Relaxed structures: Co6MoSi6

Films of Co6MoSi6 with (10-11) faces were cut to different thicknesses. Each has the bulk's composition, and bare surfaces. Indices refer to the conventional cell of the ordered crystal (P6/mmm). The in-plane lattice was held at the bulk's, and all atoms relaxed.

The (10-11) surface of Co6MoSi6 (P6/mmm), 3.7 Å film, relaxed in PBE:
13
Lattice="4.8332 0 0 -2.4166 8.5722 0 0 0 15.4652" pbc="T T F"
Si 2.417 3.257 5.624
Co 0 2.742 6.031
Si 0 0.886 7.132
Co -1.204 4.572 7.069
Co 1.204 4.572 7.069
Si 0 6.428 7.516
Mo 2.417 2.044 7.733
Si 2.417 6.232 7.949
Si 0 3.202 8.333
Co -1.213 8.088 8.397
Co 1.213 8.088 8.397
Co 0 1.345 9.435
Si 2.417 0.831 9.841

The (10-11) surface of Co6MoSi6 (P6/mmm), 7.3 Å film, relaxed in PBE:
26
Lattice="4.8332 0 0 -2.4166 8.5722 0 0 0 19.118" pbc="T T F"
Si 0 1.31 6.625
Si 2.417 4.155 6.596
Co 0 3.569 6.746
Si 0 5.974 6.982
Co -1.121 8.056 6.97
Co 1.121 8.056 6.97
Mo 2.417 2.009 7.832
Si 2.417 6.586 8.065
Co -1.195 4.654 8.605
Co 1.195 4.654 8.605
Co 0 0.31 8.808
Si 0 2.677 8.907
Si 0 8.403 9.051
Si 0 6.301 10.067
Si 2.417 3.455 10.211
Co 2.417 5.821 10.309
Co 1.221 1.478 10.513
Co 3.612 1.478 10.513
Si 2.417 8.118 11.053
Mo 0 4.123 11.286
Si 2.417 0.158 12.136
Co -1.121 6.648 12.148
Co 1.121 6.648 12.148
Co 2.417 2.563 12.372
Si 0 1.977 12.522
Si 2.417 4.821 12.493

The (10-11) surface of Co6MoSi6 (P6/mmm), 11.0 Å film, relaxed in PBE:
39
Lattice="4.8332 0 0 -2.4166 8.5722 0 0 0 22.7708" pbc="T T F"
Si 0 1.324 6.558
Si 2.417 4.175 6.633
Co 0 3.587 6.755
Si 0 5.979 7.007
Co -1.123 8.042 6.954
Co 1.123 8.042 6.954
Mo 2.417 2.013 7.828
Si 2.417 6.617 8.141
Co -1.198 4.675 8.626
Co 1.198 4.675 8.626
Co 0 0.396 8.707
Si 0 2.713 8.912
Si 0 8.397 9.028
Si 0 6.282 10.139
Si 2.417 3.424 10.203
Co 2.417 5.757 10.403
Co 1.207 1.461 10.485
Co 3.626 1.461 10.485
Si 2.417 8.045 10.812
Mo 0 4.088 11.385
Si 2.417 0.131 11.959
Co -1.207 6.714 12.286
Co 1.207 6.714 12.286
Co 2.417 2.419 12.368
Si 0 1.893 12.632
Si 2.417 4.751 12.568
Si 2.417 8.351 13.742
Si 0 5.462 13.859
Co 1.198 3.5 14.144
Co 3.636 3.5 14.144
Co 0 7.779 14.064
Si 2.417 1.558 14.63
Mo 2.417 6.162 14.942
Co 1.123 0.133 15.817
Co 3.711 0.133 15.817
Si 0 2.197 15.764
Co 0 4.588 16.016
Si 2.417 4.001 16.138
Si 0 6.851 16.213
